Hexagonal CsZrI3 from first principles

This crystal was built from CsTiI3 (P63/mmc) by replacing Ti by Zr.

How was it computed?
PBEsol: plane-wave DFT (VASP), gave the structure
MACE-MPA-0: machine-learned potential, relaxed for itself

Computing times, on virtual CPUs of a shared Intel Xeon server
Method | k-points | One run
PBEsol (VASP) | 5×5×5 | not given
r2SCAN (Quantum ESPRESSO) | 5×5×5 | 4.2 min on 8 CPUs
MACE-MPA-0 | n/a | under 1 s on 1 CPU
One run is the wall time to compute the 10-atom cell from scratch, at fixed geometry with those k-points, plus any analysis of its bands, orbitals and charges, which differs between methods.

A machine-learned potential finds that this structure, once disturbed, distorts and gains at least 14 meV per atom. The formation energy's elemental references include the I2 molecule. The density of states is a broadened average over interpolated bands, and can be 20% or more from the value at the Fermi level itself.

Where are the atoms?
The crystal is hexagonal (P63/mmc). Its primitive cell in POSCAR format:
CsZrI3
1.0
4.2244 0 7.3169
-8.4489 0 0
0 -6.1372 0
Zr I Cs
2 6 2
Direct
0 0 0
0 0 0.5
0.8276 0.6553 0.25
0.1724 0.3447 0.75
0.1724 0.8276 0.75
0.8276 0.1724 0.25
0.3447 0.1724 0.25
0.6553 0.8276 0.75
0.3333 0.6667 0.25
0.6667 0.3333 0.75

What does the calculation predict?
Property | Method and value
Formation energy (eV/atom) | PBEsol gives −1.278, MACE-MPA-0 gives −1.228
Volume per atom (Å³) | PBEsol gives 37.94, MACE-MPA-0 gives 42.17
Density of states at E_F (states/eV per atom) | PBEsol gives 0.62

It has no band gap in PBEsol, and the states at the Fermi level are mainly Zr d. mBEEF in the program VASP has no result, as it relaxes the crystal to another structure. The hybrid HSE06 in the program VASP has no result, as it failed a test of convergence.

What is known of its stability?
At 0 K, MACE-MPA-0 finds it unstable, with imaginary vibration at the zone centre (down to 33i cm⁻¹).